Relaxed structures: TaNb5Ru2

In TaNb5Ru2, every Ru atom was replaced by Fe, Co or Ir. Each began in the structure of TaNb5Ru2, and the atoms and the lattice relaxed within its symmetry.

TaNb5Ru2 (I4/mmm), relaxed in PBEsol (our DFT code):
{"group": "I4/mmm", "cell": {"a": 4.526, "c": 12.878}, "sites": [["Nb", "2a", 0, 0, 0], ["Nb", "8g", 0, 0.5, 0.1279], ["Ru", "4e", 0, 0, 0.2502], ["Ta", "2b", 0, 0, 0.5]]}

TaNb5Ru2 (I4/mmm), relaxed in LDA (VASP):
{"group": "I4/mmm", "cell": {"a": 4.5, "c": 12.779}, "sites": [["Nb", "2a", 0, 0, 0], ["Nb", "8g", 0, 0.5, 0.1277], ["Ru", "4e", 0, 0, 0.2501], ["Ta", "2b", 0, 0, 0.5]]}

TaNb5Ru2 (I4/mmm), relaxed in MS-PBEl (VASP):
{"group": "I4/mmm", "cell": {"a": 4.544, "c": 12.959}, "sites": [["Nb", "2a", 0, 0, 0], ["Nb", "8g", 0, 0.5, 0.1277], ["Ru", "4e", 0, 0, 0.2502], ["Ta", "2b", 0, 0, 0.5]]}

TaNb5Ru2 (I4/mmm), relaxed in HSE06 (our DFT code):
{"group": "I4/mmm", "cell": {"a": 4.527, "c": 13.024}, "sites": [["Nb", "2a", 0, 0, 0], ["Nb", "8g", 0, 0.5, 0.1283], ["Ru", "4e", 0, 0, 0.2502], ["Ta", "2b", 0, 0, 0.5]]}

TaNb5Fe2 (I4/mmm), spin-polarized, relaxed in LDA (VASP):
{"group": "I4/mmm", "cell": {"a": 4.438, "c": 12.479}, "sites": [["Fe", "4e", 0, 0, 0.2503], ["Nb", "2a", 0, 0, 0], ["Nb", "8g", 0, 0.5, 0.1326], ["Ta", "2b", 0, 0, 0.5]]}

TaNb5Fe2 (I4/mmm), spin-polarized, relaxed in r2SCAN (our DFT code):
{"group": "I4/mmm", "cell": {"a": 4.547, "c": 12.715}, "sites": [["Fe", "4e", 0, 0, 0.2508], ["Nb", "2a", 0, 0, 0], ["Nb", "8g", 0, 0.5, 0.1313], ["Ta", "2b", 0, 0, 0.5]]}

TaNb5Fe2 (I4/mmm), spin-polarized, relaxed in MS-PBEl (VASP):
{"group": "I4/mmm", "cell": {"a": 4.517, "c": 12.669}, "sites": [["Fe", "4e", 0, 0, 0.2505], ["Nb", "2a", 0, 0, 0], ["Nb", "8g", 0, 0.5, 0.1321], ["Ta", "2b", 0, 0, 0.5]]}

TaNb5Fe2 (I4/mmm), spin-polarized, relaxed in HSE06 (our DFT code):
{"group": "I4/mmm", "cell": {"a": 4.572, "c": 12.771}, "sites": [["Fe", "4e", 0, 0, 0.251], ["Nb", "2a", 0, 0, 0], ["Nb", "8g", 0, 0.5, 0.1295], ["Ta", "2b", 0, 0, 0.5]]}

TaNb5Co2 (I4/mmm), relaxed in LDA (VASP):
{"group": "I4/mmm", "cell": {"a": 4.492, "c": 12.175}, "sites": [["Co", "4e", 0, 0, 0.2504], ["Nb", "2a", 0, 0, 0], ["Nb", "8g", 0, 0.5, 0.1321], ["Ta", "2b", 0, 0, 0.5]]}

TaNb5Co2 (I4/mmm), relaxed in r2SCAN (our DFT code):
{"group": "I4/mmm", "cell": {"a": 4.545, "c": 12.442}, "sites": [["Co", "4e", 0, 0, 0.2506], ["Nb", "2a", 0, 0, 0], ["Nb", "8g", 0, 0.5, 0.132], ["Ta", "2b", 0, 0, 0.5]]}

TaNb5Co2 (I4/mmm), relaxed in MS-PBEl (VASP):
{"group": "I4/mmm", "cell": {"a": 4.537, "c": 12.382}, "sites": [["Co", "4e", 0, 0, 0.2503], ["Nb", "2a", 0, 0, 0], ["Nb", "8g", 0, 0.5, 0.1317], ["Ta", "2b", 0, 0, 0.5]]}

TaNb5Co2 (I4/mmm), relaxed in HSE06 (our DFT code):
{"group": "I4/mmm", "cell": {"a": 4.519, "c": 12.472}, "sites": [["Co", "4e", 0, 0, 0.2502], ["Nb", "2a", 0, 0, 0], ["Nb", "8g", 0, 0.5, 0.1314], ["Ta", "2b", 0, 0, 0.5]]}

TaNb5Ir2 (I4/mmm), relaxed in LDA (VASP):
{"group": "I4/mmm", "cell": {"a": 4.577, "c": 12.526}, "sites": [["Ir", "4e", 0, 0, 0.2499], ["Nb", "2a", 0, 0, 0], ["Nb", "8g", 0, 0.5, 0.1269], ["Ta", "2b", 0, 0, 0.5]]}

TaNb5Ir2 (I4/mmm), relaxed in r2SCAN (our DFT code):
{"group": "I4/mmm", "cell": {"a": 4.631, "c": 12.721}, "sites": [["Ir", "4e", 0, 0, 0.2501], ["Nb", "2a", 0, 0, 0], ["Nb", "8g", 0, 0.5, 0.1275], ["Ta", "2b", 0, 0, 0.5]]}

TaNb5Ir2 (I4/mmm), relaxed in MS-PBEl (VASP):
{"group": "I4/mmm", "cell": {"a": 4.618, "c": 12.646}, "sites": [["Ir", "4e", 0, 0, 0.25], ["Nb", "2a", 0, 0, 0], ["Nb", "8g", 0, 0.5, 0.1277], ["Ta", "2b", 0, 0, 0.5]]}

TaNb5Ir2 (I4/mmm), relaxed in HSE06 (our DFT code):
{"group": "I4/mmm", "cell": {"a": 4.602, "c": 12.74}, "sites": [["Ir", "4e", 0, 0, 0.2498], ["Nb", "2a", 0, 0, 0], ["Nb", "8g", 0, 0.5, 0.127], ["Ta", "2b", 0, 0, 0.5]]}
